Computed properties of GaB2N2As (P3m1)

This crystal was derived from AlB2N2P (P3m1; itself made from BN by substitution) by replacing Al by Ga, then replacing P by As.

r2SCAN+rVV10: meta-GGA DFT (our DFT code), gave the structure
rVV10: plane-wave DFT (our DFT code), relaxed for itself
LDA: plane-wave DFT (VASP), relaxed for itself

Computing times, on virtual CPUs of a shared AMD EPYC server
Method | k-points | One run
r2SCAN+rVV10 (our DFT code) | 14×14×2 | 82 s on 1 CPU
r2SCAN+rVV10 (VASP) | 14×14×2 | not given
rVV10 (our DFT code) | 14×14×2 | 40 s on 1 CPU
LDA (VASP) | 14×14×2 | not given
LAK (VASP) | 14×14×2 | not given
HSE06 (our DFT code) | 13×13×2 | 2.1 min on 6 CPUs
One run is the wall time to compute the 12-atom cell from scratch, at fixed geometry with those k-points, plus any analysis of its bands, orbitals and charges, which differs between methods.

A machine-learned potential finds that this structure, once disturbed, distorts and gains at least 356 meV per atom. The density of states is a broadened average over interpolated bands, and can be 20% or more from the value at the Fermi level itself.

data_GaB2N2As
_symmetry_space_group_name_H-M 'P3m1'
_symmetry_Int_Tables_number 156
_cell_length_a 2.646
_cell_length_b 2.646
_cell_length_c 22.586
_cell_angle_alpha 90
_cell_angle_beta 90
_cell_angle_gamma 120
loop_
_atom_site_label
_atom_site_fract_x
_atom_site_fract_y
_atom_site_fract_z
B1 0 0 0.0125
B2 0.3333 0.6667 0.1547
B3 0 0 0.3787
B4 0.3333 0.6667 0.8682
N1 0.3333 0.6667 0.0126
N2 0.6667 0.3333 0.1547
N3 0.6667 0.3333 0.5095
N4 0.6667 0.3333 0.8684
Ga1 0.3333 0.6667 0.4558
Ga2 0 0 0.572
As1 0.3333 0.6667 0.3052
As2 0.3333 0.6667 0.7079

Method | Formation energy (eV/atom) | Volume per atom (Å³) | Density of states within 0.4 eV of E_F (states/eV per atom) | Highest phonon at Γ (cm⁻¹)
r2SCAN+rVV10 | −0.140 | 11.41 | 0.14 | n/a
rVV10 | −0.051 | 12.10 | 0.19 | 1011
LDA | −0.278 | 10.95 | 0.13 | n/a

It has no band gap in r2SCAN+rVV10. It has none in HSE06 either.

At 0 K, rVV10 finds it unstable, with imaginary vibration at the zone centre (down to 112i cm⁻¹).